Relaxed structures: GeSi2

In GeSi2, every Ge atom was replaced by C or Sn. Each began in the structure of GeSi2, and the atoms and the lattice relaxed within its symmetry.

GeSi2 (P-3m1), relaxed in r2SCAN (VASP):
{"group": "P-3m1", "cell": {"a": 3.897, "c": 9.551}, "sites": [["Ge", "2d", "1/3", "2/3", 0.9544], ["Si", "2c", 0, 0, 0.3764], ["Si", "2d", "1/3", "2/3", 0.7033]]}

GeSi2 (P-3m1), relaxed in LDA (GPAW):
{"group": "P-3m1", "cell": {"a": 3.872, "c": 9.49}, "sites": [["Ge", "2d", "1/3", "2/3", 0.9544], ["Si", "2c", 0, 0, 0.3764], ["Si", "2d", "1/3", "2/3", 0.7031]]}

GeSi2 (P-3m1), relaxed in revPBE (SIESTA):
{"group": "P-3m1", "cell": {"a": 3.971, "c": 9.74}, "sites": [["Ge", "2d", "1/3", "2/3", 0.953], ["Si", "2c", 0, 0, 0.3772], ["Si", "2d", "1/3", "2/3", 0.7012]]}

CSi2 (P-3m1), unstable to distortion according to a learned potential, relaxed in r2SCAN (VASP):
{"group": "P-3m1", "cell": {"a": 3.537, "c": 8.452}, "sites": [["C", "2d", "1/3", "2/3", 0.9719], ["Si", "2c", 0, 0, 0.3629], ["Si", "2d", "1/3", "2/3", 0.7513]]}

CSi2 (P-3m1), unstable to distortion according to a learned potential, relaxed in LDA (GPAW):
{"group": "P-3m1", "cell": {"a": 3.462, "c": 8.475}, "sites": [["C", "2d", "1/3", "2/3", 0.9744], ["Si", "2c", 0, 0, 0.3642], ["Si", "2d", "1/3", "2/3", 0.7556]]}

CSi2 (P-3m1), unstable to distortion according to a learned potential, relaxed in revPBE (SIESTA):
{"group": "P-3m1", "cell": {"a": 3.569, "c": 8.567}, "sites": [["C", "2d", "1/3", "2/3", 0.9725], ["Si", "2c", 0, 0, 0.3633], ["Si", "2d", "1/3", "2/3", 0.7514]]}

SnSi2 (P-3m1), unstable to distortion according to a learned potential, relaxed in r2SCAN (VASP):
{"group": "P-3m1", "cell": {"a": 4.057, "c": 10.243}, "sites": [["Si", "2c", 0, 0, 0.3848], ["Si", "2d", "1/3", "2/3", 0.6819], ["Sn", "2d", "1/3", "2/3", 0.9342]]}

SnSi2 (P-3m1), unstable to distortion according to a learned potential, relaxed in PBEsol (Quantum ESPRESSO):
{"group": "P-3m1", "cell": {"a": 3.98, "c": 10.428}, "sites": [["Si", "2c", 0, 0, 0.387], ["Si", "2d", "1/3", "2/3", 0.6786], ["Sn", "2d", "1/3", "2/3", 0.9275]]}

SnSi2 (P-3m1), unstable to distortion according to a learned potential, relaxed in LDA (GPAW):
{"group": "P-3m1", "cell": {"a": 3.987, "c": 10.216}, "sites": [["Si", "2c", 0, 0, 0.3852], ["Si", "2d", "1/3", "2/3", 0.6808], ["Sn", "2d", "1/3", "2/3", 0.9315]]}

SnSi2 (P-3m1), unstable to distortion according to a learned potential, relaxed in revPBE (SIESTA):
{"group": "P-3m1", "cell": {"a": 4.114, "c": 10.467}, "sites": [["Si", "2c", 0, 0, 0.3856], ["Si", "2d", "1/3", "2/3", 0.6803], ["Sn", "2d", "1/3", "2/3", 0.9325]]}

SnSi2 (P-3m1), held on the lattice of GeSi2, relaxed in r2SCAN (VASP):
{"group": "P-3m1", "cell": {"a": 3.898, "c": 9.546}, "sites": [["Si", "2c", 0, 0, 0.3821], ["Si", "2d", "1/3", "2/3", 0.6743], ["Sn", "2d", "1/3", "2/3", 0.9302]]}

SnSi2 (P-3m1), held on the lattice of GeSi2, relaxed in PBEsol (Quantum ESPRESSO):
{"group": "P-3m1", "cell": {"a": 3.894, "c": 9.531}, "sites": [["Si", "2c", 0, 0, 0.3817], ["Si", "2d", "1/3", "2/3", 0.6695], ["Sn", "2d", "1/3", "2/3", 0.927]]}

SnSi2 (P-3m1), held on the lattice of GeSi2, relaxed in LDA (GPAW):
{"group": "P-3m1", "cell": {"a": 3.873, "c": 9.483}, "sites": [["Si", "2c", 0, 0, 0.3816], ["Si", "2d", "1/3", "2/3", 0.6723], ["Sn", "2d", "1/3", "2/3", 0.929]]}

SnSi2 (P-3m1), held on the lattice of GeSi2, relaxed in revPBE (SIESTA):
{"group": "P-3m1", "cell": {"a": 3.972, "c": 9.733}, "sites": [["Si", "2c", 0, 0, 0.3825], ["Si", "2d", "1/3", "2/3", 0.6724], ["Sn", "2d", "1/3", "2/3", 0.9291]]}
